Tetragonal Co3Pt2Rh3 from first principles

Co3Pt2Rh3 was modelled from Co3Pt2Cu3 (P-4m2; itself made from Ni3Fe by substitution) by replacing Cu by Rh.

Structure relaxed by PBE in the program VASP. Also run on that structure: all-electron LDA (FLEUR). Relaxed separately: the machine-learned potential MACE-MPA-0.

Computing times, on virtual CPUs of a shared server
Method | k-points | One run
PBE (VASP) | 10×10×5 | not given
LDA (FLEUR) | 10×10×5 | 21 min on 4 CPUs
MACE-MPA-0 | n/a | under 1 s on 1 CPU
One run is the wall time to compute the 8-atom cell from scratch, at fixed geometry with those k-points, plus any analysis of its bands, orbitals and charges, which differs between methods.

The density of states is a broadened average over interpolated bands, and can be 20% or more from the value at the Fermi level itself. The spins were started parallel, and another order may lie lower.

The crystal is tetragonal (P-4m2). Its primitive cell in JSON:
{"lattice_angstrom": [[3.7816, 0.0, 0.0], [0.0, 3.7816, 0.0], [0.0, 0.0, 7.5485]], "species": ["Co", "Co", "Co", "Rh", "Rh", "Rh", "Pt", "Pt"], "fractional": [[0.0, 0.5, 0.256], [0.5, 0.5, 0.5], [0.5, 0.0, 0.744], [0.5, 0.5, 0.0], [0.5, 0.0, 0.2548], [0.0, 0.5, 0.7452], [0.0, 0.0, 0.0], [0.0, 0.0, 0.5]]}

Property | PBE | MACE-MPA-0 | LDA
Formation energy (eV/atom) | −0.008 | −0.012 | n/a
Spin moment per atom (μB) | 0.93 | n/a | 0.83
Volume per atom (Å³) | 13.49 | 13.58 | n/a
Bulk modulus (GPa) | n/a | 242 | n/a
Density of states at E_F (states/eV per atom) | 1.43 | n/a | 1.61

It has no band gap in PBE, and the states at the Fermi level are mainly Co d and Rh d.

At 0 K, MACE-MPA-0 finds no imaginary vibration in a supercell of 32 atoms.